Cubic V4Co3Os from first principles

This crystal was built from VRu (Pm-3m) by replacing Ru by Co, then replacing 25% of the Co by Os in an ordered pattern.

VASP relaxed the cell in PBEsol, with PBE PAW potentials (V_sv, Co, Os), a 500 eV cutoff, Gaussian smearing of 0.1 eV. That geometry also served for the hybrid HSE06 (our DFT code).

Computing times, on virtual CPUs of a shared AMD EPYC server
Method | k-points | One run
PBEsol (VASP) | 10×10×10 | not given
OFR2 (VASP) | 10×10×10 | not given
r2SCAN (our DFT code) | 10×10×10 | 54 s on 1 CPU
HSE06 (our DFT code) | 8×8×8 | 47 s on 16 CPUs
RPA@PBEsol (VASP) | n/a | not given
PBEsol+DMFT (w2dynamics) | 14×14×14 | not given
One run is the wall time to compute the 8-atom cell from scratch, at fixed geometry with those k-points, plus any analysis of its bands, orbitals and charges, which differs between methods. The RPA's time for a cell covers about twenty starts of its program, on the primitive cell and several k-meshes, which count as one run. DMFT's k-points and times are for primitive cells, which can have fewer atoms, and one run covers its bands and all the iterations of its loop.

The orbital moments come from the runs for the magnetic anisotropy, which add spin-orbit coupling to each method's collinear density on a finer k-mesh than the one listed (in the first method, 11×11×11), with the spins along a cube axis. The element is Co. Such a moment is a mean over its atoms, is positive along an atom's spin, and counts only what lies near the atom, in a way that differs between programs. In tests, PBEsol's were about right for Ni, but 25 to 40% below the measured ones for Fe and Co. HSE06 tends to make a metal's bands too wide and its moments too large, so a GGA is often nearer to measurement. The spins were started parallel, and another order may lie lower.

The crystal is cubic (Im-3m). Its primitive cell in JSON:
{"lattice_angstrom": [[5.0224, 0.0, 0.0], [1.6741, 2.3676, 4.1008], [-1.6741, -2.3676, 4.1008]], "species": ["V", "V", "V", "V", "Os", "Co", "Co", "Co"], "fractional": [[0.0, 0.0, 0.0], [0.0, 0.5, 0.5], [0.5, 0.0, 0.5], [0.5, 0.5, 0.0], [0.5, 0.0, 0.0], [0.5, 0.5, 0.5], [0.0, 0.0, 0.5], [0.0, 0.5, 0.0]]}

Property | Method and value
Formation energy (eV/atom) | PBEsol gives −0.135
Spin moment per atom (μB) | PBEsol gives 0.77, HSE06 gives 0.86
Volume per atom (Å³) | PBEsol gives 12.19
Orbital moment of the most magnetic element (μB) | PBEsol gives 0.045

It has no band gap in PBEsol, and the states at the Fermi level are mainly V d and Co d. It has none in HSE06 either. Dynamical mean-field theory (PBEsol+DMFT in w2dynamics; U = 7.3 eV and J = 0.88 eV on Co d; U = 4.9 eV and J = 0.64 eV on V d) describes the paramagnet at 600 K. Such results depend on U and J. The paramagnet is a metal whose quasiparticles are damped, so its mass enhancement is rough. It has a mass enhancement of 2.3 and unscreened d moments of up to 0.9 μB.

At 0 K, PBEsol in our DFT code finds no imaginary vibration at the zone centre, though the machine-learned potential MACE-MPA-0 finds it unstable against strain. Its PBEsol energy of mixing from VCo and VOs in the Pm-3m structure is −19 meV/atom. The RPA's numerical error is about 5 meV per atom in a crystal with a clear gap and 15 in one without (40 in a magnetic metal), or at times three times that, so it doesn't resolve smaller differences. Its formation energies count from magnetic elements whose own energies can be 0.1 to 0.2 eV per atom off. In RPA@PBEsol (VASP), at the PBEsol geometry and so with some strain energy, this crystal's formation energy from the elements is −0.140 eV/atom, and its energy of mixing from VCo and VOs in the Pm-3m structure is −24.3 meV/atom.